Relaxed structures: In3AlP4

In In3AlP4, a fraction x of the Al atoms was replaced by Ga. Every composition used one cell of 16 atoms with 2 of these sites, and the atoms and the lattice relaxed.

In3AlP4 (Cm), relaxed in PBEsol (VASP):
{"group": "Cm", "cell": {"a": 7.069, "b": 4.086, "c": 13.553, "beta": 100.05}, "sites": [["Al", "2a", 0.2499, 0, 0.7498], ["In", "2a", 0.0023, 0.5, 0.5075], ["In", "2a", 0.25, 0.5, 0.2502], ["In", "2a", 0.4979, 0.5, 0.9934], ["P", "2a", 0.0611, 0, 0.1833], ["P", "2a", 0.0664, 0.5, 0.699], ["P", "2a", 0.309, 0, 0.9265], ["P", "2a", 0.3133, 0.5, 0.4403]]}

In3GaP4 (Cm), relaxed in PBEsol (VASP):
{"group": "Cm", "cell": {"a": 7.062, "b": 4.082, "c": 13.563, "beta": 100.04}, "sites": [["Ga", "2a", 0.2502, 0, 0.7505], ["In", "2a", 0.0023, 0.5, 0.5074], ["In", "2a", 0.2501, 0.5, 0.2503], ["In", "2a", 0.4979, 0.5, 0.9934], ["P", "2a", 0.0611, 0, 0.1832], ["P", "2a", 0.0662, 0.5, 0.6983], ["P", "2a", 0.3091, 0, 0.9267], ["P", "2a", 0.3132, 0.5, 0.4401]]}
